Relaxed structures: InGa2Al2As5

A uniaxial stress strained InGa2Al2As5 along [010]. Positive strain is tensile. Indices refer to the conventional cell of the ordered crystal (Cm). The atoms and the rest of the lattice relaxed, so that the only stress is the imposed one.

InGa2Al2As5 (Cm), relaxed in PBEsol (CP2K):
{"group": "Cm", "cell": {"a": 13.578, "b": 4.1, "c": 10.054, "beta": 119.38}, "sites": [["Al", "2a", 0.1973, 0, 0.7966], ["Al", "2a", 0.3038, 0.5, 0.2038], ["As", "2a", 0.1104, 0.5, 0.1676], ["As", "2a", 0.2019, 0, 0.5524], ["As", "2a", 0.2881, 0.5, 0.9471], ["As", "2a", 0.4024, 0, 0.3486], ["As", "2a", 0.4968, 0.5, 0.7349], ["Ga", "2a", 0.1023, 0.5, 0.4067], ["Ga", "2a", 0.398, 0, 0.5932], ["In", "2a", 0.4989, 0.5, 0.9991]]}

InGa2Al2As5 (Cm), -2% uniaxial strain along [010], relaxed in PBE (GPAW):
{"group": "Cm", "cell": {"a": 13.689, "b": 4.041, "c": 10.14, "beta": 119.0}, "sites": [["Al", "2a", 0.1968, 0, 0.7973], ["Al", "2a", 0.3023, 0.5, 0.2016], ["As", "2a", 0.1112, 0.5, 0.1682], ["As", "2a", 0.2029, 0, 0.556], ["As", "2a", 0.2889, 0.5, 0.948], ["As", "2a", 0.4018, 0, 0.3464], ["As", "2a", 0.4981, 0.5, 0.7362], ["Ga", "2a", 0.1026, 0.5, 0.4076], ["Ga", "2a", 0.3972, 0, 0.5905], ["In", "2a", 0.4982, 0.5, 0.9982]]}

InGa2Al2As5 (Cm), -2% uniaxial strain along [010], relaxed in PBEsol (CP2K):
{"group": "Cm", "cell": {"a": 13.606, "b": 4.018, "c": 10.087, "beta": 118.95}, "sites": [["Al", "2a", 0.197, 0, 0.7971], ["Al", "2a", 0.3033, 0.5, 0.2044], ["As", "2a", 0.0026, 0, 0.2643], ["As", "2a", 0.0969, 0.5, 0.6507], ["As", "2a", 0.2113, 0, 0.052], ["As", "2a", 0.2974, 0.5, 0.4467], ["As", "2a", 0.3891, 0, 0.8315], ["Ga", "2a", 0.1024, 0.5, 0.4077], ["Ga", "2a", 0.3979, 0, 0.5935], ["In", "2a", 0.002, 0, 0.0022]]}

InGa2Al2As5 (Cm), -1% uniaxial strain along [010], relaxed in PBE (GPAW):
{"group": "Cm", "cell": {"a": 13.675, "b": 4.082, "c": 10.122, "beta": 119.21}, "sites": [["Al", "2a", 0.197, 0, 0.7977], ["Al", "2a", 0.3026, 0.5, 0.2019], ["As", "2a", 0.111, 0.5, 0.1678], ["As", "2a", 0.2027, 0, 0.5556], ["As", "2a", 0.2886, 0.5, 0.9475], ["As", "2a", 0.4014, 0, 0.3459], ["As", "2a", 0.4978, 0.5, 0.7358], ["Ga", "2a", 0.1029, 0.5, 0.4081], ["Ga", "2a", 0.3975, 0, 0.5909], ["In", "2a", 0.4986, 0.5, 0.9988]]}

InGa2Al2As5 (Cm), -1% uniaxial strain along [010], relaxed in PBEsol (CP2K):
{"group": "Cm", "cell": {"a": 13.592, "b": 4.059, "c": 10.07, "beta": 119.17}, "sites": [["Al", "2a", 0.197, 0, 0.7961], ["Al", "2a", 0.3034, 0.5, 0.2034], ["As", "2a", 0.1106, 0.5, 0.1681], ["As", "2a", 0.2023, 0, 0.5528], ["As", "2a", 0.2884, 0.5, 0.9475], ["As", "2a", 0.4028, 0, 0.349], ["As", "2a", 0.4971, 0.5, 0.7353], ["Ga", "2a", 0.1022, 0.5, 0.4066], ["Ga", "2a", 0.3978, 0, 0.5928], ["In", "2a", 0.4985, 0.5, 0.9985]]}

InGa2Al2As5 (Cm), +1% uniaxial strain along [010], relaxed in PBE (GPAW):
{"group": "Cm", "cell": {"a": 13.647, "b": 4.165, "c": 10.088, "beta": 119.63}, "sites": [["Al", "2a", 0.1975, 0, 0.7985], ["Al", "2a", 0.3031, 0.5, 0.2025], ["As", "2a", 0.1105, 0.5, 0.167], ["As", "2a", 0.2022, 0, 0.555], ["As", "2a", 0.288, 0.5, 0.9464], ["As", "2a", 0.4007, 0, 0.3449], ["As", "2a", 0.4972, 0.5, 0.735], ["Ga", "2a", 0.1034, 0.5, 0.409], ["Ga", "2a", 0.398, 0, 0.5917], ["In", "2a", 0.4995, 0.5, 0]]}

InGa2Al2As5 (Cm), +1% uniaxial strain along [010], relaxed in PBEsol (CP2K):
{"group": "Cm", "cell": {"a": 13.565, "b": 4.141, "c": 10.037, "beta": 119.61}, "sites": [["Al", "2a", 0.1975, 0, 0.7971], ["Al", "2a", 0.3041, 0.5, 0.2042], ["As", "2a", 0.1102, 0.5, 0.1673], ["As", "2a", 0.2017, 0, 0.5521], ["As", "2a", 0.2879, 0.5, 0.9466], ["As", "2a", 0.4021, 0, 0.3481], ["As", "2a", 0.4964, 0.5, 0.7344], ["Ga", "2a", 0.1026, 0.5, 0.4072], ["Ga", "2a", 0.3982, 0, 0.5934], ["In", "2a", 0.4994, 0.5, 0.9998]]}

InGa2Al2As5 (Cm), +2% uniaxial strain along [010], relaxed in PBE (GPAW):
{"group": "Cm", "cell": {"a": 13.634, "b": 4.206, "c": 10.071, "beta": 119.85}, "sites": [["Al", "2a", 0.1977, 0, 0.7989], ["Al", "2a", 0.3034, 0.5, 0.2027], ["As", "2a", 0.1102, 0.5, 0.1667], ["As", "2a", 0.2019, 0, 0.5546], ["As", "2a", 0.2877, 0.5, 0.9459], ["As", "2a", 0.4003, 0, 0.3444], ["As", "2a", 0.4969, 0.5, 0.7346], ["Ga", "2a", 0.1036, 0.5, 0.4094], ["Ga", "2a", 0.3982, 0, 0.592], ["In", "2a", 0.4999, 0.5, 0.0007]]}

InGa2Al2As5 (Cm), +2% uniaxial strain along [010], relaxed in PBEsol (CP2K):
{"group": "Cm", "cell": {"a": 13.55, "b": 4.182, "c": 10.019, "beta": 119.84}, "sites": [["Al", "2a", 0.1955, 0, 0.7954], ["Al", "2a", 0.3024, 0.5, 0.2023], ["As", "2a", 0.0041, 0, 0.266], ["As", "2a", 0.0981, 0.5, 0.6525], ["As", "2a", 0.2125, 0, 0.0539], ["As", "2a", 0.2985, 0.5, 0.448], ["As", "2a", 0.39, 0, 0.8333], ["Ga", "2a", 0.1017, 0.5, 0.4065], ["Ga", "2a", 0.3968, 0, 0.5924], ["In", "2a", 0.0003, 0, 0.9996]]}

InGa2Al2As5 (Cm), +2% uniaxial strain along [010], other dimensions held, relaxed in PBE (GPAW):
{"group": "Cm", "cell": {"a": 13.661, "b": 4.206, "c": 10.105, "beta": 119.41}, "sites": [["Al", "2a", 0.1976, 0, 0.7989], ["Al", "2a", 0.3034, 0.5, 0.2027], ["As", "2a", 0.1102, 0.5, 0.1665], ["As", "2a", 0.2018, 0, 0.5546], ["As", "2a", 0.2878, 0.5, 0.946], ["As", "2a", 0.4004, 0, 0.3446], ["As", "2a", 0.497, 0.5, 0.7348], ["Ga", "2a", 0.1035, 0.5, 0.4092], ["Ga", "2a", 0.3982, 0, 0.5921], ["In", "2a", 0.5, 0.5, 0.0007]]}

InGa2Al2As5 (Cm), +2% uniaxial strain along [010], other dimensions held, relaxed in PBEsol (CP2K):
{"group": "Cm", "cell": {"a": 13.579, "b": 4.182, "c": 10.053, "beta": 119.39}, "sites": [["Al", "2a", 0.1956, 0, 0.7955], ["Al", "2a", 0.3025, 0.5, 0.2024], ["As", "2a", 0.004, 0, 0.2659], ["As", "2a", 0.098, 0.5, 0.6524], ["As", "2a", 0.2124, 0, 0.0538], ["As", "2a", 0.2986, 0.5, 0.4481], ["As", "2a", 0.3901, 0, 0.8334], ["Ga", "2a", 0.1017, 0.5, 0.4065], ["Ga", "2a", 0.3968, 0, 0.5925], ["In", "2a", 0.0003, 0, 0.9996]]}
